Computed properties of In2BiBr (Imm2)

The starting structure is that of InS (Pnnm), with S replaced by equal parts of Bi and Br in one ordered arrangement.

We optimised the atoms and lattice with plane-wave PBEsol, keeping the symmetry. For comparison we relaxed it with the machine-learned potential PET-OMat-S.

Computing times, on virtual CPUs of a shared Intel Xeon (Granite Rapids) server
Method | k-points | One run
PBEsol | 10×10×10 | 2.6 min on 1 CPU
r2SCAN+D3(BJ)-ATM+SOC | 10×10×10 | 5.4 min on 2 CPUs
PET-OMat-S | n/a | under 1 s on 1 CPU
One run is the wall time to compute the 4-atom cell from scratch, at fixed geometry with those k-points, plus any analysis of its bands, orbitals and charges, which differs between methods.

A machine-learned potential finds that this structure, once disturbed, distorts and gains at least 11 meV per atom. The density of states is a broadened average over interpolated bands, and can be 20% or more from the value at the Fermi level itself. The formation energy's elemental references include the Br2 molecule. The Fermi velocity is from interpolated bands, which at times puts it 10 to 20% too low.

Property | PBEsol | PET-OMat-S
Formation energy (eV/atom) | −0.277 | −0.297
Volume per atom (Å³) | 30.05 | 32.43
Bulk modulus (GPa) | n/a | 30
Density of states at E_F (states/eV per atom) | 0.30 | n/a
Mean Fermi velocity (10⁵ m/s) | 7.0 | n/a

It has no band gap in PBEsol, and the states at the Fermi level are mainly Bi p and In p.

At 0 K, PET-OMat-S finds it unstable, with imaginary vibration in a supercell of 64 atoms (down to 35i cm⁻¹).

The crystal is orthorhombic (Imm2). Its primitive cell in POSCAR format:
In2BiBr
1.0
-4.0297 0 0
0 -4.4756 0
2.0148 2.2378 6.6656
Br In Bi
1 2 1
Direct
0.6243 0.3743 0.7487
0.3447 0.0947 0.1895
0.127 0.877 0.7539
0.904 0.654 0.308